Relaxed structures: ZnCdTi2O6

One point defect at a time was put into ZnCdTi2O6: O vacancy (3-fold site); Zn-on-Cd antisite; Zn vacancy. The perfect cell has 40 atoms. Its lattice was held, and the atoms relaxed.

ZnCdTi2O6 (R3), relaxed in r2SCAN:
{"group": "R3", "cell": {"a": 5.169, "c": 14.291}, "sites": [["Cd", "3a", 0, 0, 0.6347], ["O", "9b", 0.0104, 0.6518, 0.4242], ["O", "9b", 0.0694, 0.3491, 0.9112], ["Ti", "3a", 0, 0, 0.1465], ["Ti", "3a", 0, 0, 0.8513], ["Zn", "3a", 0, 0, 0.3614]]}

A neutral O vacancy (3-fold site) in ZnCdTi2O6 (R3), 40-atom cell, relaxed in r2SCAN:
39
Lattice="-5.1686 -2.9841 4.7636 5.1686 -2.9841 4.7636 0 5.9682 4.7636" pbc="T T T"
Ti -0.019 -0.028 2.072
O -0.552 -1.455 3.341
O 1.505 0.209 3.441
O -0.961 1.195 3.416
Cd 2.501 -1.484 4.338
Cd 0.074 2.919 4.256
Cd -2.422 -1.316 4.47
Zn -0.386 0.033 5.667
O 3.442 -2.883 6.023
O -4.201 -1.565 6.046
O 3.34 -0.054 6.044
O 0.888 1.582 6.035
O -1.605 2.877 6.005
O 0.788 4.416 5.978
O -1.691 -2.895 6.092
O 0.921 -1.553 6.074
Ti 0.05 -2.995 6.881
Ti 2.588 1.468 6.855
Ti -2.659 1.664 6.975
Ti 0.027 2.969 7.346
Ti -2.591 -1.601 7.395
Ti 2.592 -1.493 7.379
O -3.066 0.074 8.096
O 2.036 0.074 8.24
O 4.125 1.694 8.241
O 1.645 2.661 8.234
O -3.499 2.795 8.237
O -0.582 -4.423 8.277
O 1.512 -2.753 8.259
O -0.949 -1.811 8.263
O -1.062 1.739 8.257
Cd -0.001 -0.009 9.072
Zn 0.006 -3.008 9.934
Zn 2.604 1.47 9.903
Zn -2.547 1.515 9.966
O 0.89 -1.381 10.822
O -1.618 -0.068 10.827
O 0.758 1.439 10.822
Ti -0.053 0.03 12.172

A neutral O vacancy (3-fold site) in ZnCdTi2O6 (R3), 40-atom cell, relaxed in PBEsol:
39
Lattice="-5.1547 -2.9761 4.7444 5.1547 -2.9761 4.7444 0 5.9522 4.7444" pbc="T T T"
Ti -0.025 -0.035 2.06
O -0.562 -1.456 3.316
O 1.495 0.193 3.432
O -0.956 1.189 3.403
Cd 0.074 2.911 4.229
Cd 2.497 -1.487 4.319
Cd -2.394 -1.272 4.484
Zn -0.374 0.037 5.642
O 0.786 4.399 5.945
O 3.425 -2.878 5.996
O -4.192 -1.563 6.028
O 0.921 -1.549 6.049
O 3.332 -0.058 6.019
O 0.889 1.58 6.003
O -1.597 2.861 5.975
O -1.689 -2.89 6.072
Ti 2.584 1.464 6.828
Ti 0.05 -2.987 6.857
Ti -2.66 1.677 6.964
Ti 2.583 -1.49 7.344
Ti 0.028 2.958 7.306
Ti -2.593 -1.608 7.365
O -3.06 0.075 8.056
O -0.582 -4.407 8.25
O 1.506 -2.745 8.233
O -0.948 -1.804 8.23
O 2.028 0.076 8.209
O -1.058 1.725 8.222
O 4.116 1.687 8.208
O 1.643 2.654 8.2
O -3.482 2.813 8.205
Cd -0.001 -0.013 9.028
Zn 0.008 -3 9.898
Zn -2.538 1.511 9.925
Zn 2.594 1.459 9.863
O 0.885 -1.376 10.781
O -1.61 -0.067 10.783
O 0.753 1.432 10.777
Ti -0.056 0.034 12.116

A neutral Zn-on-Cd antisite in ZnCdTi2O6 (R3), 40-atom cell, relaxed in r2SCAN:
{"group": "R3", "cell": {"a": 10.337, "c": 14.291}, "sites": [["Cd", "9b", 0.001, 0.5009, 0.6362], ["O", "9b", 0.0063, 0.8203, 0.5802], ["O", "9b", 0.01, 0.1708, 0.0912], ["O", "9b", 0.01, 0.3101, 0.5765], ["O", "9b", 0.0138, 0.6723, 0.0936], ["O", "9b", 0.0284, 0.867, 0.2454], ["O", "9b", 0.1584, 0.486, 0.0902], ["O", "9b", 0.1601, 0.0113, 0.7533], ["O", "9b", 0.1753, 0.1411, 0.909], ["Ti", "3a", 0, 0, 0.146], ["Ti", "3a", 0, 0, 0.8483], ["Ti", "9b", 0.1652, 0.3343, 0.4795], ["Ti", "9b", 0.168, 0.8308, 0.1868], ["Zn", "3a", 0, 0, 0.3619], ["Zn", "3a", 0, 0, 0.6339], ["Zn", "9b", 0.0042, 0.5026, 0.3614]]}

A neutral Zn-on-Cd antisite in ZnCdTi2O6 (R3), 40-atom cell, relaxed in PBEsol:
{"group": "R3", "cell": {"a": 10.309, "c": 14.233}, "sites": [["Cd", "9b", 0.001, 0.5009, 0.636], ["O", "9b", 0.0067, 0.8205, 0.5801], ["O", "9b", 0.0101, 0.3103, 0.5767], ["O", "9b", 0.0103, 0.1712, 0.0913], ["O", "9b", 0.0138, 0.6726, 0.0936], ["O", "9b", 0.0278, 0.8668, 0.2454], ["O", "9b", 0.1586, 0.4859, 0.0902], ["O", "9b", 0.1599, 0.0114, 0.7532], ["O", "9b", 0.1755, 0.1414, 0.9092], ["Ti", "3a", 0, 0, 0.146], ["Ti", "3a", 0, 0, 0.8481], ["Ti", "9b", 0.1651, 0.3342, 0.4796], ["Ti", "9b", 0.1678, 0.8307, 0.1865], ["Zn", "3a", 0, 0, 0.3617], ["Zn", "3a", 0, 0, 0.6341], ["Zn", "9b", 0.0041, 0.5025, 0.3613]]}

A neutral Zn vacancy in ZnCdTi2O6 (R3), 40-atom cell, spin-polarized, relaxed in r2SCAN:
{"group": "R3", "cell": {"a": 10.337, "c": 14.291}, "sites": [["Cd", "3a", 0, 0, 0.6383], ["Cd", "9b", 0.175, 0.8235, 0.9713], ["O", "9b", 0.0076, 0.8089, 0.5772], ["O", "9b", 0.0102, 0.1719, 0.0884], ["O", "9b", 0.0105, 0.309, 0.5825], ["O", "9b", 0.0138, 0.6708, 0.0884], ["O", "9b", 0.028, 0.8651, 0.2339], ["O", "9b", 0.1433, 0.473, 0.0934], ["O", "9b", 0.1574, 0.0041, 0.7607], ["O", "9b", 0.1743, 0.1472, 0.9129], ["Ti", "3a", 0, 0, 0.1486], ["Ti", "3a", 0, 0, 0.8558], ["Ti", "9b", 0.1659, 0.3402, 0.1821], ["Ti", "9b", 0.1674, 0.8319, 0.4805], ["Zn", "9b", 0.1673, 0.8323, 0.6942]]}

A neutral Zn vacancy in ZnCdTi2O6 (R3), 40-atom cell, spin-polarized, relaxed in PBEsol:
{"group": "R3", "cell": {"a": 10.309, "c": 14.233}, "sites": [["Cd", "3a", 0, 0, 0.6381], ["Cd", "9b", 0.1743, 0.824, 0.9714], ["O", "9b", 0.0078, 0.8095, 0.577], ["O", "9b", 0.0106, 0.1723, 0.0886], ["O", "9b", 0.0109, 0.3094, 0.5827], ["O", "9b", 0.0137, 0.6712, 0.0884], ["O", "9b", 0.0265, 0.8642, 0.2342], ["O", "9b", 0.143, 0.4724, 0.093], ["O", "9b", 0.1572, 0.004, 0.7607], ["O", "9b", 0.1745, 0.1476, 0.9129], ["Ti", "3a", 0, 0, 0.1484], ["Ti", "3a", 0, 0, 0.8554], ["Ti", "9b", 0.165, 0.3389, 0.182], ["Ti", "9b", 0.1672, 0.8322, 0.4806], ["Zn", "9b", 0.1673, 0.3346, 0.6944]]}
